Relaxed structures: MgZnO2

In MgZnO2, one O atom in 16 (next to 3 Mg and 1 Zn) was replaced by H or N. All runs used one cell of 32 atoms, in which the atoms and the lattice relaxed.

H substituting for O (next to 3 Mg and 1 Zn) in MgZnO2 (P3m1), 1 in 16, relaxed in PBE (VASP):
{"group": "P3m1", "cell": {"a": 6.639, "c": 10.486}, "sites": [["H", "1a", 0, 0, 0.7112], ["Mg", "1a", 0, 0, 0.0008], ["Mg", "1c", "2/3", "1/3", 0.7493], ["Mg", "3d", 0.1727, 0.3453, 0.75], ["Mg", "3d", 0.5007, 0.0015, 0.9967], ["O", "1a", 0, 0, 0.1922], ["O", "1c", "2/3", "1/3", 0.4435], ["O", "1c", "2/3", "1/3", 0.9388], ["O", "3d", 0.1656, 0.3312, 0.9379], ["O", "3d", 0.1682, 0.3364, 0.4464], ["O", "3d", 0.5002, 0.0004, 0.1866], ["O", "3d", 0.5005, 0.0011, 0.6975], ["Zn", "1a", 0, 0, 0.4661], ["Zn", "1c", "2/3", "1/3", 0.2492], ["Zn", "3d", 0.1695, 0.339, 0.2481], ["Zn", "3d", 0.5017, 0.0033, 0.5006]]}
